Relaxed structures: In5GaTe3Se3

In a sheet of In5GaTe3Se3, a fraction x of the In atoms was replaced by Al. Every composition used one cell of 12 atoms with 5 of these sites, and the atoms and the in-plane lattice relaxed.

A sheet of In5GaTe3Se3, relaxed in r2SCAN (VASP):
12
Lattice="7.16 -0.006 0 -3.5552 6.215 0 0 0 18.5724" pbc="T T F"
Te 2.477 4.267 6.482
Se 2.267 0.018 6.711
Se -1.108 1.978 6.711
Ga 0.043 0.074 7.833
In 3.623 2.031 7.865
In -0.033 4.153 7.865
In 3.6 6.2 10.479
In 3.579 2.121 10.644
In 0.067 4.16 10.644
Se 2.441 4.204 11.791
Te 2.35 0.018 12.069
Te -1.149 2.05 12.069

A sheet of In5GaTe3Se3, relaxed in PBEsol (GPAW):
12
Lattice="7.0686 -0.0082 0 -3.5118 6.1345 0 0 0 18.5724" pbc="T T F"
Te 2.441 4.205 6.486
Se 2.247 0.017 6.697
Se -1.1 1.96 6.697
Ga 0.04 0.069 7.854
In 3.577 2.003 7.879
In -0.035 4.1 7.879
In 3.551 6.117 10.473
In 3.533 2.093 10.63
In 0.066 4.106 10.63
Se 2.409 4.149 11.808
Te 2.318 0.017 12.065
Te -1.134 2.022 12.065

A sheet of AlIn4GaTe3Se3, relaxed in r2SCAN (VASP):
12
Lattice="7.1102 -0.0195 0 -3.5423 6.165 0 0 0 18.564" pbc="T T F"
Te 2.48 4.271 6.509
Se 2.193 0.01 6.761
Se -1.079 1.909 6.761
In 3.59 2.01 7.822
In -0.035 4.114 7.822
Ga 0.033 0.058 8.057
In 3.554 2.108 10.583
In 0.069 4.132 10.583
Al 3.548 6.111 10.614
Se 2.466 4.247 11.732
Te 2.254 0.017 11.994
Te -1.103 1.966 11.994

A sheet of AlIn4GaTe3Se3, relaxed in PBEsol (GPAW):
12
Lattice="7.0218 -0.0203 0 -3.4991 6.0879 0 0 0 18.564" pbc="T T F"
Te 2.447 4.215 6.508
Se 2.173 0.01 6.737
Se -1.069 1.892 6.737
In 3.547 1.984 7.837
In -0.035 4.064 7.837
Ga 0.034 0.059 8.054
In 3.508 2.08 10.575
In 0.067 4.078 10.575
Al 3.503 6.034 10.604
Se 2.429 4.183 11.76
Te 2.232 0.015 12.003
Te -1.094 1.946 12.003

A sheet of Al3In2GaTe3Se3, relaxed in r2SCAN (VASP):
12
Lattice="6.9682 -0.0042 0 -3.4586 5.9859 0 0 0 18.4132" pbc="T T F"
Te 2.353 4.112 6.502
Se -1.225 5.937 6.747
Se -1.043 1.963 6.751
Al -0.05 4 7.61
Ga 0.042 0.054 7.983
In 3.526 1.964 8.002
In 0.073 4.01 10.263
Al 3.499 5.945 10.517
Al 3.478 2.076 10.662
Se 2.427 4.044 11.588
Te 2.28 0.055 11.854
Te 5.825 1.949 11.852

A sheet of Al3In2GaTe3Se3, relaxed in PBEsol (GPAW):
12
Lattice="6.8899 -0.0069 0 -3.4221 5.9253 0 0 0 18.4132" pbc="T T F"
Te 2.335 4.061 6.492
Se -1.046 1.939 6.72
Se -1.21 5.89 6.718
Al -0.05 3.959 7.63
Ga 0.038 0.053 7.98
In 3.488 1.94 8
In 0.074 3.97 10.271
Al 3.457 5.884 10.512
Al 3.438 2.052 10.646
Se 2.384 4.001 11.623
Te 2.26 0.042 11.871
Te -1.123 1.944 11.869

A sheet of Al4InGaTe3Se3, relaxed in r2SCAN (VASP):
12
Lattice="6.8593 -0.0361 0 -3.4323 5.9679 0 0 0 18.3377" pbc="T T F"
Te 2.285 4.023 6.534
Se -1.088 1.993 6.762
Se -1.165 5.935 6.763
Al 3.483 1.907 7.631
Al -0.075 3.983 7.851
Ga 0.038 0.064 7.996
In 3.425 2.017 10.262
Al 0.063 3.996 10.432
Al 3.406 5.911 10.52
Se 2.24 4.054 11.515
Te -1.054 2.024 11.807
Te -1.163 5.905 11.806

A sheet of Al4InGaTe3Se3, relaxed in PBEsol (GPAW):
12
Lattice="6.7923 -0.0343 0 -3.3975 5.9077 0 0 0 18.3377" pbc="T T F"
Te 2.263 3.989 6.523
Se -1.072 1.971 6.724
Se -1.157 5.873 6.724
Al 3.45 1.888 7.646
Al -0.077 3.943 7.854
Ga 0.041 0.067 7.99
In 3.392 1.997 10.269
Al 0.06 3.955 10.429
Al 3.377 5.855 10.514
Se 2.223 4.002 11.55
Te -1.053 2.004 11.828
Te -1.143 5.853 11.829

A sheet of Al5GaTe3Se3, relaxed in r2SCAN (VASP):
12
Lattice="6.7986 -0.0209 0 -3.3889 5.8938 0 0 0 18.2623" pbc="T T F"
Te 2.294 3.951 6.501
Se 2.262 0.009 6.749
Se -1.114 1.969 6.749
Al 3.45 1.903 7.781
Al -0.058 3.94 7.781
Ga 0.034 0.059 7.92
Al 3.383 2.028 10.344
Al 0.084 3.943 10.344
Al 3.39 5.839 10.419
Se 2.281 3.93 11.434
Te 2.289 0.014 11.704
Te -1.123 1.994 11.704

A sheet of Al5GaTe3Se3, relaxed in PBEsol (GPAW):
12
Lattice="6.7379 -0.0205 0 -3.3585 5.8412 0 0 0 18.2623" pbc="T T F"
Te 2.274 3.918 6.485
Se 2.24 0.009 6.708
Se -1.103 1.95 6.708
Al 3.42 1.884 7.784
Al -0.06 3.904 7.784
Ga 0.035 0.061 7.914
Al 3.354 2.009 10.345
Al 0.082 3.908 10.345
Al 3.361 5.789 10.419
Se 2.26 3.892 11.477
Te 2.271 0.014 11.731
Te -1.114 1.979 11.731
